Relaxed structures: Sc5PtAu4

Films of Sc5PtAu4 with (110) faces were cut to different thicknesses. Each has the bulk's composition, and bare surfaces. The in-plane lattice was held at the bulk's, and all atoms relaxed.

Sc5PtAu4 (P4/mmm), relaxed in PBEsol:
{"group": "P4/mmm", "cell": {"a": 3.36, "c": 16.458}, "sites": [["Au", "2h", 0.5, 0.5, 0.1006], ["Au", "2h", 0.5, 0.5, 0.3034], ["Pt", "1d", 0.5, 0.5, 0.5], ["Sc", "1a", 0, 0, 0], ["Sc", "2g", 0, 0, 0.203], ["Sc", "2g", 0, 0, 0.4057]]}

The (110) surface of Sc5PtAu4 (P4/mmm), 4.7 Å film, relaxed in r2SCAN:
20
Lattice="16.6013 0 0 0 4.7892 0 0 0 15.3516" pbc="T T F"
Sc 0 2.395 6.448
Sc 3.339 2.395 6.463
Sc 6.727 2.395 6.508
Sc 9.875 2.395 6.508
Sc 13.262 2.395 6.463
Au 1.659 0 6.685
Au 4.975 0 6.677
Pt 8.301 0 6.736
Au 11.626 0 6.677
Au 14.943 0 6.685
Pt 8.301 2.395 8.616
Au 1.659 2.395 8.666
Au 4.975 2.395 8.675
Au 11.626 2.395 8.675
Au 14.943 2.395 8.666
Sc 6.727 0 8.844
Sc 9.875 0 8.844
Sc 0 0 8.904
Sc 3.339 0 8.889
Sc 13.262 0 8.889

The (110) surface of Sc5PtAu4 (P4/mmm), 4.7 Å film, relaxed in PBEsol:
20
Lattice="16.4565 0 0 0 4.7525 0 0 0 15.3516" pbc="T T F"
Sc 0 2.376 6.442
Sc 3.312 2.376 6.456
Sc 6.669 2.376 6.5
Sc 9.788 2.376 6.5
Sc 13.144 2.376 6.456
Au 1.645 0 6.706
Au 4.936 0 6.697
Pt 8.228 0 6.748
Au 11.521 0 6.697
Au 14.812 0 6.706
Au 1.645 2.376 8.646
Pt 8.228 2.376 8.604
Au 14.812 2.376 8.646
Au 4.936 2.376 8.655
Au 11.521 2.376 8.655
Sc 0 0 8.91
Sc 3.312 0 8.895
Sc 6.669 0 8.851
Sc 9.788 0 8.851
Sc 13.144 0 8.895

The (110) surface of Sc5PtAu4 (P4/mmm), 7.1 Å film, relaxed in r2SCAN:
30
Lattice="16.6013 0 0 0 4.7892 0 0 0 17.7032" pbc="T T F"
Sc 0 2.395 6.409
Sc 3.333 2.395 6.473
Sc 6.739 2.395 6.493
Sc 9.862 2.395 6.493
Sc 13.269 2.395 6.473
Au 1.677 0 6.61
Au 5.01 0 6.627
Au 11.591 0 6.627
Au 14.925 0 6.61
Pt 8.301 0 6.724
Sc 0 0 8.852
Sc 3.34 0 8.852
Sc 6.725 0 8.852
Sc 9.876 0 8.852
Sc 13.261 0 8.852
Au 1.577 2.395 8.852
Au 5.017 2.395 8.852
Pt 8.301 2.395 8.852
Au 11.584 2.395 8.852
Au 15.024 2.395 8.852
Pt 8.301 0 10.979
Au 1.677 0 11.094
Au 5.01 0 11.076
Au 11.591 0 11.076
Au 14.925 0 11.094
Sc 3.333 2.395 11.23
Sc 6.739 2.395 11.21
Sc 9.862 2.395 11.21
Sc 13.269 2.395 11.23
Sc 0 2.395 11.295

The (110) surface of Sc5PtAu4 (P4/mmm), 7.1 Å film, relaxed in PBEsol:
30
Lattice="16.4565 0 0 0 4.7525 0 0 0 17.7032" pbc="T T F"
Sc 0 2.376 6.416
Sc 3.302 2.376 6.472
Sc 6.674 2.376 6.508
Sc 9.782 2.376 6.508
Sc 13.155 2.376 6.472
Au 1.659 0 6.634
Au 4.964 0 6.65
Au 11.493 0 6.65
Au 14.797 0 6.634
Pt 8.228 0 6.738
Sc 0 0 8.852
Sc 3.308 0 8.852
Sc 6.66 0 8.852
Sc 9.797 0 8.852
Sc 13.149 0 8.852
Au 1.574 2.376 8.852
Au 4.962 2.376 8.852
Pt 8.228 2.376 8.852
Au 11.495 2.376 8.852
Au 14.882 2.376 8.852
Pt 8.228 0 10.965
Au 1.659 0 11.07
Au 4.964 0 11.054
Au 11.493 0 11.054
Au 14.797 0 11.07
Sc 3.302 2.376 11.231
Sc 6.674 2.376 11.195
Sc 9.782 2.376 11.195
Sc 13.155 2.376 11.231
Sc 0 2.376 11.287

The (110) surface of Sc5PtAu4 (P4/mmm), 9.4 Å film, relaxed in r2SCAN:
40
Lattice="16.6013 0 0 0 4.7892 0 0 0 20.0548" pbc="T T F"
Sc 0 2.395 6.303
Sc 3.342 2.395 6.34
Sc 13.259 2.395 6.34
Sc 6.736 2.395 6.488
Sc 9.865 2.395 6.488
Au 1.665 0 6.591
Au 5 0 6.635
Au 11.601 0 6.635
Au 14.936 0 6.591
Pt 8.301 0 6.782
Au 1.643 2.395 8.615
Au 14.958 2.395 8.615
Au 4.941 2.395 8.685
Au 11.66 2.395 8.685
Pt 8.301 2.395 8.794
Sc 0 0 8.87
Sc 3.31 0 8.864
Sc 6.687 0 8.892
Sc 9.914 0 8.892
Sc 13.291 0 8.864
Sc 0 2.395 11.185
Sc 3.31 2.395 11.191
Sc 6.687 2.395 11.163
Sc 9.914 2.395 11.163
Sc 13.291 2.395 11.191
Pt 8.301 0 11.261
Au 1.643 0 11.44
Au 4.941 0 11.37
Au 11.66 0 11.37
Au 14.958 0 11.44
Pt 8.301 2.395 13.273
Au 5 2.395 13.42
Au 11.601 2.395 13.42
Au 1.665 2.395 13.463
Au 14.936 2.395 13.463
Sc 6.736 0 13.567
Sc 9.865 0 13.567
Sc 3.342 0 13.714
Sc 13.259 0 13.714
Sc 0 0 13.752

The (110) surface of Sc5PtAu4 (P4/mmm), 9.4 Å film, relaxed in PBEsol:
40
Lattice="16.4565 0 0 0 4.7525 0 0 0 20.0548" pbc="T T F"
Sc 0 2.376 6.315
Sc 3.313 2.376 6.351
Sc 13.143 2.376 6.351
Sc 6.677 2.376 6.495
Sc 9.78 2.376 6.495
Au 1.651 0 6.629
Au 14.806 0 6.629
Au 4.956 0 6.67
Au 11.501 0 6.67
Pt 8.228 0 6.806
Au 1.629 2.376 8.614
Au 14.828 2.376 8.614
Au 4.901 2.376 8.673
Au 11.555 2.376 8.673
Pt 8.228 2.376 8.786
Sc 0 0 8.889
Sc 3.283 0 8.882
Sc 6.627 0 8.908
Sc 9.83 0 8.908
Sc 13.174 0 8.882
Sc 6.627 2.376 11.147
Sc 9.83 2.376 11.147
Sc 0 2.376 11.166
Sc 3.283 2.376 11.173
Sc 13.174 2.376 11.173
Pt 8.228 0 11.269
Au 1.629 0 11.441
Au 4.901 0 11.382
Au 11.555 0 11.382
Au 14.828 0 11.441
Pt 8.228 2.376 13.249
Au 1.651 2.376 13.426
Au 4.956 2.376 13.385
Au 11.501 2.376 13.385
Au 14.806 2.376 13.426
Sc 6.677 0 13.56
Sc 9.78 0 13.56
Sc 0 0 13.74
Sc 3.313 0 13.704
Sc 13.143 0 13.704
